Relaxed structures: SnBi2Te4

Hydrostatic pressure was applied to SnBi2Te4. The atoms and the lattice relaxed at each pressure.

SnBi2Te4 (I-4m2), at 1 GPa, relaxed in PBE (GPAW):
{"group": "I-4m2", "cell": {"a": 6.273, "c": 12.441}, "sites": [["Bi", "2b", 0, 0, 0.5], ["Bi", "2d", 0, 0.5, 0.75], ["Sn", "2a", 0, 0, 0], ["Te", "4e", 0, 0, 0.2496], ["Te", "4f", 0, 0.5, 0.0032]]}

SnBi2Te4 (I-4m2), at 2 GPa, relaxed in PBE (GPAW):
{"group": "I-4m2", "cell": {"a": 6.229, "c": 12.326}, "sites": [["Bi", "2b", 0, 0, 0.5], ["Bi", "2d", 0, 0.5, 0.75], ["Sn", "2a", 0, 0, 0], ["Te", "4e", 0, 0, 0.2491], ["Te", "4f", 0, 0.5, 0.0056]]}

SnBi2Te4 (I-4m2), at 3 GPa, relaxed in PBE (GPAW):
{"group": "I-4m2", "cell": {"a": 6.19, "c": 12.222}, "sites": [["Bi", "2b", 0, 0, 0.5], ["Bi", "2d", 0, 0.5, 0.75], ["Sn", "2a", 0, 0, 0], ["Te", "4e", 0, 0, 0.2486], ["Te", "4f", 0, 0.5, 0.0079]]}

SnBi2Te4 (I-4m2), at 4 GPa, relaxed in PBE (GPAW):
{"group": "I-4m2", "cell": {"a": 6.154, "c": 12.121}, "sites": [["Bi", "2b", 0, 0, 0.5], ["Bi", "2d", 0, 0.5, 0.75], ["Sn", "2a", 0, 0, 0], ["Te", "4e", 0, 0, 0.2481], ["Te", "4f", 0, 0.5, 0.0102]]}
